Relaxed structures: Nb2TaV2Al

Shear strain was applied to Nb2TaV2Al between [001] and [010]. The strain is the decrease of the right angle between them, in hundredths of a radian. Indices refer to the conventional cell of the ordered crystal (C2/m). On the hexagonal axes of the simpler crystal in which Ta and V aren't told apart, [010] is of the type <11-20>. Only the atoms relaxed in the strained cells.

Nb2TaV2Al (C2/m), relaxed in SOGGA (VASP):
{"group": "C2/m", "cell": {"a": 8.783, "b": 4.897, "c": 5.348, "beta": 124.83}, "sites": [["Al", "2a", 0, 0, 0], ["Nb", "4i", 0.1275, 0.5, 0.8803], ["Ta", "2c", 0, 0, 0.5], ["V", "4f", 0.25, 0.25, 0.5]]}

Nb2TaV2Al (C2/m), +1.5% shear strain between [001] and [010], relaxed in r2SCAN (VASP):
{"group": "P-1", "cell": {"a": 4.945, "b": 5.052, "c": 5.234, "alpha": 90.2, "beta": 117.66, "gamma": 118.81}, "sites": [["Al", "1a", 0, 0, 0], ["Nb", "2i", 0.2537, 0.6259, 0.881], ["Ta", "1h", 0.5, 0.5, 0.5], ["V", "1b", 0, 0, 0.5], ["V", "1f", 0.5, 0, 0.5]]}

Nb2TaV2Al (C2/m), +1.5% shear strain between [001] and [010], relaxed in PBEsol (Quantum ESPRESSO):
{"group": "P-1", "cell": {"a": 4.897, "b": 5.011, "c": 5.191, "alpha": 90.17, "beta": 117.61, "gamma": 118.76}, "sites": [["Al", "1a", 0, 0, 0], ["Nb", "2i", 0.2531, 0.6252, 0.8803], ["Ta", "1h", 0.5, 0.5, 0.5], ["V", "1b", 0, 0, 0.5], ["V", "1f", 0.5, 0, 0.5]]}

Nb2TaV2Al (C2/m), +1.5% shear strain between [001] and [010], relaxed in SOGGA (VASP):
{"group": "P-1", "cell": {"a": 4.898, "b": 5.01, "c": 5.181, "alpha": 90.16, "beta": 117.67, "gamma": 118.77}, "sites": [["Al", "1a", 0, 0, 0], ["Nb", "2i", 0.2531, 0.6254, 0.8803], ["Ta", "1h", 0.5, 0.5, 0.5], ["V", "1b", 0, 0, 0.5], ["V", "1f", 0.5, 0, 0.5]]}

Nb2TaV2Al (C2/m), +3% shear strain between [001] and [010], relaxed in r2SCAN (VASP):
{"group": "P-1", "cell": {"a": 4.946, "b": 5.033, "c": 5.213, "alpha": 90.63, "beta": 117.25, "gamma": 118.44}, "sites": [["Al", "1a", 0, 0, 0], ["Nb", "2i", 0.254, 0.6259, 0.8811], ["Ta", "1h", 0.5, 0.5, 0.5], ["V", "1b", 0, 0, 0.5], ["V", "1f", 0.5, 0, 0.5]]}

Nb2TaV2Al (C2/m), +3% shear strain between [001] and [010], relaxed in PBEsol (Quantum ESPRESSO):
{"group": "P-1", "cell": {"a": 4.898, "b": 4.992, "c": 5.171, "alpha": 90.6, "beta": 117.19, "gamma": 118.39}, "sites": [["Al", "1a", 0, 0, 0], ["Nb", "2i", 0.2533, 0.6252, 0.8804], ["Ta", "1h", 0.5, 0.5, 0.5], ["V", "1b", 0, 0, 0.5], ["V", "1f", 0.5, 0, 0.5]]}

Nb2TaV2Al (C2/m), +3% shear strain between [001] and [010], relaxed in SOGGA (VASP):
{"group": "P-1", "cell": {"a": 4.898, "b": 4.992, "c": 5.161, "alpha": 90.59, "beta": 117.26, "gamma": 118.39}, "sites": [["Al", "1a", 0, 0, 0], ["Nb", "2i", 0.2534, 0.6253, 0.8803], ["Ta", "1h", 0.5, 0.5, 0.5], ["V", "1b", 0, 0, 0.5], ["V", "1f", 0.5, 0, 0.5]]}

Nb2TaV2Al (C2/m), +4.5% shear strain between [001] and [010], relaxed in r2SCAN (VASP):
{"group": "P-1", "cell": {"a": 4.946, "b": 5.015, "c": 5.193, "alpha": 91.07, "beta": 116.83, "gamma": 118.07}, "sites": [["Al", "1a", 0, 0, 0], ["Nb", "2i", 0.2543, 0.6258, 0.8812], ["Ta", "1h", 0.5, 0.5, 0.5], ["V", "1b", 0, 0, 0.5], ["V", "1f", 0.5, 0, 0.5]]}

Nb2TaV2Al (C2/m), +4.5% shear strain between [001] and [010], relaxed in PBEsol (Quantum ESPRESSO):
{"group": "P-1", "cell": {"a": 4.898, "b": 4.974, "c": 5.151, "alpha": 91.04, "beta": 116.78, "gamma": 118.01}, "sites": [["Al", "1a", 0, 0, 0], ["Nb", "2i", 0.2536, 0.6251, 0.8804], ["Ta", "1h", 0.5, 0.5, 0.5], ["V", "1b", 0, 0, 0.5], ["V", "1f", 0.5, 0, 0.5]]}

Nb2TaV2Al (C2/m), +4.5% shear strain between [001] and [010], relaxed in SOGGA (VASP):
{"group": "P-1", "cell": {"a": 4.899, "b": 4.974, "c": 5.142, "alpha": 91.03, "beta": 116.84, "gamma": 118.02}, "sites": [["Al", "1a", 0, 0, 0], ["Nb", "2i", 0.2536, 0.6252, 0.8804], ["Ta", "1h", 0.5, 0.5, 0.5], ["V", "1b", 0, 0, 0.5], ["V", "1f", 0.5, 0, 0.5]]}
